Relaxed structures: Ga8P7As

In Ga8P7As, one Ga atom in 24 (site 4 of 4) was replaced by Si, Cd or In. All runs used one cell of 48 atoms, in which the atoms and the lattice relaxed.

Ga8P7As (Fmm2), relaxed in r2SCAN+D3(BJ):
{"group": "Fmm2", "cell": {"a": 7.713, "b": 15.419, "c": 10.903}, "sites": [["As", "4a", 0, 0, 0.6251], ["Ga", "8b", 0.25, 0.25, 0.001], ["Ga", "8c", 0, 0.1244, 0.2501], ["Ga", "8c", 0, 0.129, 0.7521], ["Ga", "8d", 0.2444, 0, 0.9968], ["P", "4a", 0, 0, 0.125], ["P", "8c", 0, 0.2483, 0.125], ["P", "16e", 0.2499, 0.1259, 0.375]]}

Ga8P7As (Fmm2), relaxed in HSE06:
{"group": "Fmm2", "cell": {"a": 7.766, "b": 15.533, "c": 10.982}, "sites": [["As", "4a", 0, 0, 0.6251], ["Ga", "8b", 0.25, 0.25, 0.001], ["Ga", "8c", 0, 0.1244, 0.25], ["Ga", "8c", 0, 0.1289, 0.7521], ["Ga", "8d", 0.2444, 0, 0.9968], ["P", "4a", 0, 0, 0.1249], ["P", "8c", 0, 0.2484, 0.125], ["P", "16e", 0.2499, 0.1259, 0.375]]}

Si substituting for Ga (site 4 of 4) in Ga8P7As (Fmm2), 1 in 24, relaxed in r2SCAN:
48
Lattice="0 -7.7314 -5.4521 0 -7.7474 5.4747 -11.6268 0.008 -5.4634" pbc="T T T"
Ga -11.62 -9.744 -8.207
Ga -11.624 -5.732 -8.19
P -7.751 -7.67 -6.866
P -11.617 -11.636 -6.795
As -3.868 -7.738 -6.821
Ga -9.672 -11.588 -5.452
Ga -5.831 -11.588 -5.452
Ga -9.705 -3.89 -5.48
Ga -9.658 -7.707 -5.427
Ga -5.844 -7.707 -5.427
Ga -1.888 -7.736 -5.406
P -9.687 -9.664 -4.098
P -5.816 -9.664 -4.098
P -1.939 -9.682 -4.073
P -9.696 -5.781 -4.083
P -5.806 -5.781 -4.083
P -1.923 -5.783 -4.087
P -9.684 -1.96 -4.112
P -5.819 -1.96 -4.112
P -9.633 -13.519 -4.038
P -5.869 -13.519 -4.038
Ga -7.751 -9.739 -2.775
Ga -7.751 -5.735 -2.753
Ga -3.882 -2.013 -2.755
Ga -7.751 -1.919 -2.762
Si -7.751 -13.55 -2.728
Ga -3.878 -13.48 -2.715
Ga -11.621 -9.646 -2.717
Ga -3.881 -9.646 -2.717
Ga -3.862 -5.814 -2.722
P -7.751 -11.69 -1.4
As -7.751 -7.747 -1.364
As -0.007 -7.746 -1.358
P -7.751 -3.825 -1.363
P -0.008 -3.832 -1.359
P -3.868 -11.571 -1.348
P -11.616 -7.724 -1.333
P -3.887 -7.724 -1.333
P -3.885 -3.905 -1.343
Ga -5.798 -11.638 -0.005
Ga -1.931 -11.609 0.017
Ga -1.945 -3.869 0.006
Ga -9.713 -7.752 0.054
Ga -5.79 -7.752 0.054
Ga -1.988 -7.744 0.058
P -1.937 -9.69 1.39
P -1.953 -5.791 1.376
Ga -0.014 -5.822 2.742

Si substituting for Ga (site 4 of 4) in Ga8P7As (Fmm2), 1 in 24, relaxed in PBEsol:
48
Lattice="0 -7.7184 -5.4432 0 -7.7276 5.4562 -11.6026 0.0046 -5.4497" pbc="T T T"
Ga -11.595 -9.733 -8.192
Ga -11.6 -5.722 -8.174
P -7.735 -7.661 -6.854
P -11.592 -11.62 -6.783
As -3.859 -7.728 -6.81
Ga -9.684 -3.885 -5.469
Ga -9.651 -11.567 -5.443
Ga -5.82 -11.567 -5.443
Ga -9.636 -7.692 -5.417
Ga -5.834 -7.692 -5.417
Ga -1.881 -7.724 -5.394
P -1.935 -9.665 -4.068
P -9.667 -9.646 -4.095
P -5.803 -9.646 -4.095
P -9.677 -5.771 -4.075
P -5.793 -5.771 -4.075
P -1.919 -5.773 -4.082
P -9.664 -1.96 -4.104
P -5.806 -1.96 -4.104
P -9.616 -13.494 -4.037
P -5.854 -13.494 -4.037
Ga -7.735 -9.724 -2.775
Ga -7.735 -5.72 -2.751
Ga -7.735 -1.914 -2.759
Si -7.735 -13.522 -2.731
Ga -3.87 -13.449 -2.717
Ga -11.596 -9.624 -2.718
Ga -3.874 -9.624 -2.718
Ga -3.852 -5.803 -2.72
Ga -3.875 -2.015 -2.749
P -7.735 -11.666 -1.4
P -3.859 -11.544 -1.352
As -7.735 -7.732 -1.366
As -0.008 -7.733 -1.36
P -7.735 -3.816 -1.362
P -0.008 -3.821 -1.359
P -11.591 -7.708 -1.335
P -3.879 -7.708 -1.335
P -3.878 -3.902 -1.34
Ga -5.786 -11.613 -0.013
Ga -1.927 -11.583 0.01
Ga -1.94 -3.86 0.003
Ga -9.694 -7.735 0.052
Ga -5.776 -7.735 0.052
Ga -1.986 -7.728 0.055
P -1.933 -9.67 1.382
P -1.949 -5.778 1.368
Ga -0.015 -5.808 2.73

Si substituting for Ga (site 4 of 4) in Ga8P7As (Fmm2), 1 in 24, relaxed in r2SCAN+D3(BJ):
48
Lattice="0 -7.6664 -5.4197 0 -7.6967 5.4628 -11.5765 0.0152 -5.4413" pbc="T T T"
Ga -11.569 -9.66 -8.162
Ga -11.575 -5.68 -8.15
P -11.568 -11.536 -6.753
As -3.853 -7.669 -6.784
P -7.718 -7.599 -6.823
Ga -9.663 -3.857 -5.457
Ga -9.632 -11.496 -5.422
Ga -5.804 -11.496 -5.422
Ga -1.882 -7.673 -5.378
Ga -9.617 -7.646 -5.397
Ga -5.819 -7.646 -5.397
P -9.645 -9.587 -4.065
P -5.79 -9.587 -4.065
P -9.655 -5.732 -4.056
P -5.78 -5.732 -4.056
P -1.916 -5.733 -4.061
P -9.64 -1.939 -4.091
P -5.795 -1.939 -4.091
P -9.589 -13.409 -3.999
P -5.846 -13.409 -3.999
P -1.932 -9.603 -4.041
Si -7.718 -13.448 -2.691
Ga -3.861 -13.376 -2.687
Ga -7.718 -9.668 -2.749
Ga -11.57 -9.573 -2.691
Ga -3.866 -9.573 -2.691
Ga -3.845 -5.768 -2.703
Ga -7.718 -5.689 -2.735
Ga -3.866 -1.994 -2.742
Ga -7.718 -1.899 -2.746
P -7.718 -11.601 -1.373
P -7.718 -3.79 -1.352
P -3.851 -11.482 -1.326
P -11.566 -7.663 -1.316
As -7.718 -7.686 -1.348
P -3.869 -7.663 -1.316
As -0.006 -7.684 -1.342
P -3.867 -3.869 -1.333
P -0.008 -3.801 -1.347
Ga -5.772 -11.554 0.006
Ga -1.923 -11.523 0.027
Ga -1.936 -3.842 0.006
Ga -9.671 -7.695 0.061
Ga -5.764 -7.695 0.061
Ga -1.977 -7.688 0.063
P -1.927 -9.618 1.4
P -1.943 -5.748 1.38
Ga -0.014 -5.783 2.739

Si substituting for Ga (site 4 of 4) in Ga8P7As (Fmm2), 1 in 24, relaxed in HSE06:
48
Lattice="0 -7.746 -5.4725 0 -7.7475 5.4746 -11.6355 0.0007 -5.4736" pbc="T T T"
Ga -11.627 -9.761 -8.23
Ga -11.629 -5.748 -8.209
P -7.757 -7.68 -6.892
P -11.625 -11.655 -6.822
As -3.871 -7.755 -6.845
Ga -9.677 -11.604 -5.483
Ga -5.837 -11.604 -5.483
Ga -9.666 -7.718 -5.452
Ga -5.848 -7.718 -5.452
Ga -9.713 -3.9 -5.5
Ga -1.89 -7.75 -5.43
P -9.627 -13.541 -4.056
P -5.887 -13.541 -4.056
P -9.693 -9.679 -4.12
P -5.821 -9.679 -4.12
P -1.94 -9.698 -4.092
P -9.704 -5.794 -4.096
P -5.81 -5.794 -4.096
P -1.922 -5.795 -4.101
P -9.69 -1.969 -4.122
P -5.824 -1.969 -4.122
Ga -7.757 -9.753 -2.79
Ga -7.757 -5.744 -2.763
Ga -3.887 -2.015 -2.758
Ga -7.757 -1.919 -2.768
Si -7.757 -13.565 -2.733
Ga -3.885 -13.496 -2.734
Ga -11.629 -9.659 -2.732
Ga -3.885 -9.659 -2.732
Ga -3.864 -5.82 -2.729
P -7.757 -11.71 -1.417
P -3.871 -11.587 -1.368
As -7.757 -7.761 -1.38
As -0.008 -7.756 -1.371
P -7.757 -3.828 -1.376
P -0.008 -3.84 -1.369
P -11.625 -7.737 -1.348
P -3.889 -7.737 -1.348
P -3.889 -3.909 -1.35
Ga -5.802 -11.648 -0.025
Ga -1.933 -11.618 -0.004
Ga -9.718 -7.761 0.038
Ga -5.796 -7.761 0.038
Ga -1.988 -7.751 0.044
Ga -1.945 -3.871 -0.005
P -1.938 -9.699 1.382
P -1.957 -5.796 1.373
Ga -0.015 -5.821 2.744

Cd substituting for Ga (site 4 of 4) in Ga8P7As (Fmm2), 1 in 24, relaxed in r2SCAN:
48
Lattice="0 -7.7493 -5.4982 0 -7.7514 5.5013 -11.6599 0.0011 -5.4997" pbc="T T T"
As -11.653 -7.737 -6.871
As -3.893 -7.737 -6.871
P -11.656 -3.858 -6.87
P -7.773 -7.849 -6.777
Ga -9.747 -11.628 -5.53
Ga -1.907 -7.744 -5.471
Ga -9.717 -3.844 -5.488
Ga -9.675 -7.781 -5.438
Ga -5.872 -7.781 -5.438
P -9.827 -13.546 -4.195
P -9.73 -9.728 -4.097
P -5.817 -9.728 -4.097
P -1.945 -9.7 -4.139
P -9.709 -5.798 -4.125
P -5.837 -5.798 -4.125
P -1.974 -5.798 -4.126
P -9.728 -1.926 -4.097
P -5.818 -1.926 -4.097
Cd -7.773 -13.578 -2.76
Ga -3.86 -13.5 -2.791
Ga -7.773 -9.74 -2.757
Ga -3.871 -9.698 -2.75
Ga -0.018 -9.727 -2.773
Ga -11.643 -5.821 -2.754
Ga -7.773 -5.753 -2.777
Ga -3.903 -5.821 -2.754
Ga -0.026 -5.749 -2.793
Ga -3.869 -1.977 -2.775
Ga -7.773 -1.94 -2.731
P -3.891 -11.609 -1.368
P -0.02 -11.634 -1.396
P -3.868 -7.764 -1.396
As -7.773 -7.734 -1.361
P -7.773 -3.871 -1.362
P -3.867 -3.884 -1.397
P -7.773 -11.549 -1.28
Ga -5.83 -11.595 0.013
Ga -1.95 -11.631 -0.015
Ga -9.791 -7.747 0.017
Ga -5.756 -7.747 0.017
Ga -1.98 -7.745 0.029
Ga -5.8 -3.879 -0.032
Ga -1.937 -3.88 -0.017
P -5.72 -5.797 1.304
P -1.941 -9.701 1.361
P -1.912 -5.799 1.374
Ga -0.016 -9.699 2.749
P -0.019 -7.766 4.104

Cd substituting for Ga (site 4 of 4) in Ga8P7As (Fmm2), 1 in 24, relaxed in PBEsol:
48
Lattice="0 -7.728 -5.4841 0 -7.7301 5.4871 -11.6308 0.0011 -5.4856" pbc="T T T"
As -11.623 -7.714 -6.853
As -3.884 -7.714 -6.853
P -11.626 -3.846 -6.851
P -7.754 -7.817 -6.767
Ga -9.722 -11.597 -5.517
Ga -1.9 -7.722 -5.456
Ga -9.692 -3.833 -5.475
Ga -9.648 -7.76 -5.423
Ga -5.86 -7.76 -5.423
P -9.791 -13.508 -4.177
P -9.705 -9.703 -4.087
P -5.802 -9.703 -4.087
P -1.941 -9.674 -4.129
P -9.685 -5.781 -4.115
P -5.823 -5.781 -4.115
P -1.969 -5.782 -4.114
P -9.703 -1.921 -4.087
P -5.805 -1.921 -4.087
Cd -7.754 -13.54 -2.753
Ga -3.852 -13.459 -2.785
Ga -7.754 -9.718 -2.75
Ga -0.018 -9.702 -2.767
Ga -7.754 -5.735 -2.771
Ga -0.024 -5.73 -2.787
Ga -3.858 -1.973 -2.768
Ga -3.861 -9.671 -2.744
Ga -11.613 -5.805 -2.747
Ga -3.895 -5.805 -2.747
Ga -7.754 -1.933 -2.724
P -3.882 -11.577 -1.364
P -0.019 -11.604 -1.391
As -7.754 -7.714 -1.357
P -3.859 -7.743 -1.392
P -7.754 -3.857 -1.358
P -3.858 -3.875 -1.393
P -7.754 -11.529 -1.283
Ga -5.816 -11.563 0.012
Ga -1.945 -11.6 -0.016
Ga -9.767 -7.726 0.019
Ga -5.741 -7.726 0.019
Ga -1.977 -7.723 0.03
Ga -5.786 -3.869 -0.033
Ga -1.932 -3.871 -0.017
P -5.717 -5.78 1.307
P -1.936 -9.676 1.356
P -1.908 -5.783 1.371
Ga -0.016 -9.673 2.742
P -0.018 -7.744 4.093

Cd substituting for Ga (site 4 of 4) in Ga8P7As (Fmm2), 1 in 24, relaxed in r2SCAN+D3(BJ):
48
Lattice="0 -7.7132 -5.4733 0 -7.7154 5.4764 -11.6068 0.0011 -5.4748" pbc="T T T"
As -11.6 -7.7 -6.839
As -3.876 -7.7 -6.839
P -11.603 -3.84 -6.838
P -7.738 -7.812 -6.747
Ga -9.702 -11.573 -5.506
Ga -9.674 -3.826 -5.463
Ga -9.631 -7.744 -5.413
Ga -5.844 -7.744 -5.413
Ga -1.898 -7.707 -5.446
P -9.781 -13.483 -4.176
P -9.686 -9.683 -4.078
P -5.79 -9.683 -4.078
P -1.937 -9.655 -4.121
P -9.665 -5.771 -4.106
P -5.81 -5.771 -4.106
P -1.966 -5.771 -4.107
P -9.684 -1.917 -4.079
P -5.792 -1.917 -4.079
Ga -3.843 -13.436 -2.778
Ga -0.018 -9.681 -2.761
Ga -7.738 -5.726 -2.765
Ga -0.026 -5.722 -2.779
Ga -3.851 -1.967 -2.762
Cd -7.738 -13.515 -2.748
Ga -7.738 -9.696 -2.745
Ga -3.853 -9.653 -2.738
Ga -11.59 -5.794 -2.741
Ga -3.886 -5.794 -2.741
Ga -7.738 -1.93 -2.72
P -3.873 -11.555 -1.361
P -0.019 -11.58 -1.389
As -7.738 -7.699 -1.355
P -3.85 -7.729 -1.39
P -7.738 -3.852 -1.356
P -3.849 -3.866 -1.391
P -7.738 -11.497 -1.274
Ga -1.941 -11.577 -0.015
Ga -5.802 -11.542 0.013
Ga -9.745 -7.712 0.017
Ga -5.73 -7.712 0.017
Ga -1.971 -7.708 0.029
Ga -5.774 -3.86 -0.032
Ga -1.928 -3.863 -0.017
P -5.695 -5.77 1.297
P -1.932 -9.656 1.354
P -1.903 -5.772 1.368
Ga -0.016 -9.654 2.737
P -0.019 -7.73 4.085

Cd substituting for Ga (site 4 of 4) in Ga8P7As (Fmm2), 1 in 24, relaxed in HSE06:
48
Lattice="0 -7.7862 -5.5026 0 -7.7885 5.5058 -11.6905 0.0011 -5.5042" pbc="T T T"
As -11.683 -7.775 -6.878
As -3.904 -7.775 -6.878
P -11.686 -3.876 -6.876
P -7.794 -7.887 -6.79
Ga -9.769 -11.682 -5.53
Ga -1.911 -7.781 -5.476
Ga -9.741 -3.865 -5.493
Ga -9.698 -7.815 -5.442
Ga -5.89 -7.815 -5.442
P -9.853 -13.611 -4.198
P -9.753 -9.771 -4.102
P -5.834 -9.771 -4.102
P -1.95 -9.747 -4.142
P -9.733 -5.825 -4.13
P -5.854 -5.825 -4.13
P -1.982 -5.826 -4.131
P -9.751 -1.938 -4.103
P -5.836 -1.938 -4.103
Cd -7.794 -13.643 -2.759
Ga -3.868 -13.564 -2.794
Ga -7.794 -9.781 -2.752
Ga -0.016 -9.775 -2.776
Ga -3.883 -9.743 -2.753
Ga -11.67 -5.849 -2.756
Ga -7.794 -5.78 -2.775
Ga -3.917 -5.849 -2.756
Ga -0.029 -5.777 -2.796
Ga -3.881 -1.988 -2.778
Ga -7.794 -1.954 -2.727
P -3.901 -11.664 -1.371
P -0.017 -11.691 -1.396
As -7.794 -7.767 -1.362
P -3.88 -7.801 -1.397
P -7.794 -3.891 -1.363
P -3.879 -3.904 -1.398
P -7.794 -11.604 -1.288
Ga -5.846 -11.654 0.012
Ga -1.954 -11.686 -0.017
Ga -9.814 -7.786 0.022
Ga -5.773 -7.786 0.022
Ga -1.986 -7.782 0.028
Ga -5.818 -3.896 -0.028
Ga -1.943 -3.899 -0.018
P -5.734 -5.824 1.305
P -1.946 -9.748 1.362
P -1.914 -5.827 1.373
Ga -0.014 -9.744 2.751
P -0.017 -7.802 4.108

In substituting for Ga (site 4 of 4) in Ga8P7As (Fmm2), 1 in 24, relaxed in r2SCAN:
48
Lattice="0 -7.7714 -5.4974 0 -7.7689 5.4938 -11.6686 -0.0013 -5.4956" pbc="T T T"
As -11.667 -7.767 -6.87
As -3.891 -7.767 -6.87
P -7.779 -7.88 -6.783
Ga -9.747 -11.641 -5.536
Ga -1.906 -7.768 -5.467
Ga -9.74 -3.867 -5.481
Ga -9.698 -7.791 -5.432
Ga -5.86 -7.791 -5.432
P -9.839 -13.583 -4.204
P -9.736 -9.746 -4.103
P -5.822 -9.746 -4.103
P -1.944 -9.728 -4.138
P -9.715 -5.814 -4.121
P -5.843 -5.814 -4.121
P -1.967 -5.813 -4.124
P -9.737 -1.945 -4.101
P -5.821 -1.945 -4.101
In -7.779 -13.612 -2.757
Ga -3.852 -13.534 -2.775
Ga -0.017 -9.76 -2.775
Ga -7.779 -9.746 -2.765
Ga -3.873 -9.717 -2.754
Ga -11.655 -5.838 -2.754
Ga -7.779 -5.768 -2.771
Ga -3.903 -5.838 -2.754
Ga -0.037 -5.764 -2.773
Ga -3.872 -1.99 -2.773
Ga -7.779 -1.963 -2.742
P -0.015 -11.672 -1.396
P -3.888 -11.631 -1.373
As -7.779 -7.753 -1.37
P -3.873 -7.782 -1.393
P -7.779 -3.877 -1.371
P -3.874 -3.902 -1.394
P -0.001 -3.861 -1.372
P -7.779 -11.577 -1.294
Ga -1.948 -11.657 -0.018
Ga -5.818 -11.636 0.013
Ga -9.792 -7.786 0.008
Ga -5.766 -7.786 0.008
Ga -1.984 -7.766 0.029
Ga -5.811 -3.869 -0.039
Ga -1.942 -3.887 -0.016
P -5.719 -5.812 1.293
P -1.945 -9.727 1.357
P -1.923 -5.812 1.372
Ga -0.017 -9.716 2.742
P -0.016 -7.781 4.102

In substituting for Ga (site 4 of 4) in Ga8P7As (Fmm2), 1 in 24, relaxed in PBEsol:
48
Lattice="0 -7.751 -5.4805 0 -7.7524 5.4824 -11.636 0.0007 -5.4815" pbc="T T T"
P -7.757 -7.86 -6.764
As -11.634 -7.744 -6.85
As -3.88 -7.744 -6.85
Ga -9.72 -11.61 -5.518
Ga -9.714 -3.856 -5.465
Ga -9.67 -7.772 -5.414
Ga -5.845 -7.772 -5.414
Ga -1.899 -7.747 -5.449
P -9.812 -13.549 -4.19
P -9.709 -9.721 -4.09
P -5.806 -9.721 -4.09
P -1.941 -9.703 -4.124
P -9.691 -5.798 -4.11
P -5.824 -5.798 -4.11
P -1.964 -5.798 -4.112
P -9.708 -1.937 -4.091
P -5.807 -1.937 -4.091
Ga -3.841 -13.499 -2.763
Ga -7.757 -9.725 -2.755
Ga -0.017 -9.739 -2.764
Ga -7.757 -5.751 -2.762
Ga -0.037 -5.747 -2.764
Ga -3.862 -1.987 -2.765
In -7.757 -13.58 -2.745
Ga -3.863 -9.693 -2.742
Ga -11.623 -5.823 -2.744
Ga -3.892 -5.823 -2.744
Ga -7.757 -1.957 -2.734
P -3.878 -11.603 -1.364
P -0.016 -11.643 -1.388
P -3.862 -7.763 -1.389
As -7.757 -7.735 -1.364
P -7.757 -3.865 -1.365
P -3.863 -3.892 -1.389
P -0.001 -3.852 -1.365
P -7.757 -11.548 -1.285
Ga -5.801 -11.608 0.018
Ga -1.942 -11.631 -0.013
Ga -9.766 -7.769 0.011
Ga -5.749 -7.769 0.011
Ga -1.98 -7.747 0.033
Ga -5.795 -3.859 -0.038
Ga -1.936 -3.879 -0.014
P -5.703 -5.798 1.291
P -1.938 -9.704 1.357
P -1.915 -5.799 1.369
Ga -0.016 -9.694 2.74
P -0.017 -7.763 4.093

In substituting for Ga (site 4 of 4) in Ga8P7As (Fmm2), 1 in 24, relaxed in r2SCAN+D3(BJ):
48
Lattice="0 -7.7371 -5.4705 0 -7.7394 5.4737 -11.6106 0.0011 -5.4721" pbc="T T T"
P -7.74 -7.848 -6.752
As -11.609 -7.729 -6.835
As -3.872 -7.729 -6.835
Ga -9.697 -11.59 -5.507
Ga -9.692 -3.849 -5.454
Ga -9.65 -7.758 -5.405
Ga -5.831 -7.758 -5.405
Ga -1.895 -7.733 -5.44
P -9.793 -13.526 -4.183
P -9.686 -9.704 -4.083
P -5.795 -9.704 -4.083
P -1.936 -9.685 -4.115
P -9.672 -5.789 -4.102
P -5.809 -5.789 -4.102
P -1.96 -5.788 -4.106
P -9.685 -1.932 -4.085
P -5.796 -1.932 -4.085
Ga -3.831 -13.48 -2.757
Ga -7.74 -9.702 -2.751
Ga -0.016 -9.717 -2.759
Ga -7.74 -5.745 -2.757
Ga -0.039 -5.742 -2.759
Ga -3.855 -1.979 -2.76
In -7.74 -13.556 -2.741
Ga -3.855 -9.677 -2.737
Ga -11.598 -5.813 -2.737
Ga -3.883 -5.813 -2.737
Ga -7.74 -1.955 -2.731
P -3.869 -11.586 -1.362
P -0.016 -11.621 -1.384
As -7.74 -7.721 -1.359
P -3.854 -7.748 -1.384
P -7.74 -3.86 -1.364
P -3.855 -3.883 -1.386
P -0.001 -3.848 -1.363
P -7.74 -11.523 -1.284
Ga -5.789 -11.588 0.02
Ga -1.937 -11.611 -0.01
Ga -9.743 -7.756 0.01
Ga -5.738 -7.756 0.01
Ga -1.975 -7.734 0.033
Ga -5.783 -3.853 -0.037
Ga -1.933 -3.873 -0.012
P -5.688 -5.789 1.288
P -1.934 -9.686 1.357
P -1.91 -5.79 1.366
Ga -0.015 -9.678 2.735
P -0.016 -7.749 4.088

In substituting for Ga (site 4 of 4) in Ga8P7As (Fmm2), 1 in 24, relaxed in HSE06:
48
Lattice="0 -7.7919 -5.5092 0 -7.7926 5.5103 -11.6889 0.0004 -5.5097" pbc="T T T"
As -11.688 -7.787 -6.886
As -3.898 -7.787 -6.886
P -7.793 -7.896 -6.803
Ga -9.763 -11.673 -5.545
Ga -1.91 -7.789 -5.477
Ga -9.757 -3.877 -5.494
Ga -9.715 -7.812 -5.446
Ga -5.87 -7.812 -5.446
P -9.85 -13.621 -4.208
P -9.75 -9.77 -4.114
P -5.835 -9.77 -4.114
P -1.949 -9.754 -4.142
P -9.736 -5.83 -4.131
P -5.85 -5.83 -4.131
P -1.968 -5.829 -4.136
P -9.75 -1.949 -4.115
P -5.835 -1.949 -4.115
In -7.793 -13.651 -2.759
Ga -3.861 -13.574 -2.778
Ga -7.793 -9.772 -2.77
Ga -0.014 -9.789 -2.778
Ga -3.883 -9.741 -2.757
Ga -11.678 -5.854 -2.759
Ga -3.907 -5.854 -2.759
Ga -7.793 -5.784 -2.776
Ga -0.035 -5.781 -2.778
Ga -3.882 -1.997 -2.779
Ga -7.793 -1.967 -2.749
P -3.895 -11.664 -1.375
P -0.015 -11.706 -1.394
As -7.793 -7.776 -1.37
P -3.88 -7.8 -1.391
P -7.793 -3.886 -1.373
P -3.881 -3.914 -1.395
P -0.001 -3.872 -1.376
P -7.793 -11.613 -1.299
Ga -5.828 -11.67 0.016
Ga -1.951 -11.69 -0.013
Ga -9.807 -7.808 0.012
Ga -5.778 -7.808 0.012
Ga -1.986 -7.789 0.032
Ga -5.822 -3.881 -0.036
Ga -1.945 -3.898 -0.013
P -5.735 -5.829 1.301
P -1.948 -9.755 1.368
P -1.928 -5.829 1.374
Ga -0.013 -9.741 2.753
P -0.016 -7.8 4.118
